Crystal record: MnFeCoNi (R3m)

The starting structure is that of NiFe (R-3m), with 1/2 of the Ni replaced by Co and 1/2 of the Fe replaced by Mn in one ordered arrangement.

How was it computed?
PBEsol: plane-wave DFT (VASP), gave the structure
PET-OMat-S: machine-learned potential, relaxed for itself
r2SCAN: meta-GGA DFT (VASP), at the PBEsol geometry

Computing times, on virtual CPUs of a shared Intel Xeon server
Method | k-points | One run
PBEsol (VASP) | 17×17×17 | not given
r2SCAN (VASP) | 17×17×17 | not given
PET-OMat-S | n/a | under 1 s on 1 CPU
PBEsol+DMFT (w2dynamics) | 18×18×18 | 9.8 min on 16 CPUs
One run is the wall time to compute the 4-atom cell from scratch, at fixed geometry with those k-points, plus any analysis of its bands, orbitals and charges, which differs between methods. DMFT's k-points and times are for primitive cells, which can have fewer atoms, and one run covers its bands and all the iterations of its loop.

The formation energy's elemental references include antiferromagnetic fcc Mn. Bulk MnFeCoNi was computed with parallel spins. At its relaxed geometry under PBEsol, one antiparallel start ends about 35 meV per magnetic atom higher, and no other order was tried. The k-mesh alone can make changes of about 3% in the density of states, so its trend here is hardly resolved.

Where are the atoms?
The crystal is trigonal (R3m). Its primitive cell in POSCAR format:
MnFeCoNi
1.0
-1.2188 -2.1111 0
2.4377 0 0
-1.2188 0.7037 8.0511
Mn Fe Co Ni
1 1 1 1
Direct
0.0014 0.0028 0.0043
0.4994 0.9987 0.4981
0.7484 0.4968 0.2452
0.2508 0.5017 0.7525

What is known of its stability?
At 0 K, PET-OMat-S finds no imaginary vibration in a supercell of 64 atoms. In PBEsol it is unstable against its elements.

What does the calculation predict?
Property | PBEsol | PET-OMat-S | r2SCAN
Formation energy (eV/atom) | 0.046 | 0.047 | n/a
Spin moment per atom (μB) | 0.83 | n/a | 2.05
Volume per atom (Å³) | 10.36 | 10.71 | n/a
Bulk modulus (GPa) | n/a | 25 | n/a

It has no band gap in PBEsol, and the states at the Fermi level are mainly Mn d, Co d and Fe d. The force field MEAM disagrees on the bulk modulus, giving 180 GPa. Dynamical mean-field theory (PBEsol+DMFT in w2dynamics; U = 7.3 eV and J = 0.88 eV on Co d; U = 6.6 eV and J = 0.82 eV on Fe d; U = 6 eV and J = 0.76 eV on Mn d; U = 8.5 eV and J = 0.93 eV on Ni d) describes the paramagnet at 600 K. Such results depend on U and J. The paramagnet is a metal whose quasiparticles are damped, so its mass enhancement is rough. It has a mass enhancement of 2.3 and unscreened d moments of up to 1.4 μB.

What has been measured?
A sample of this composition has been made, with a cell that fits Fm-3m (quoted by Kitagawa, 2022).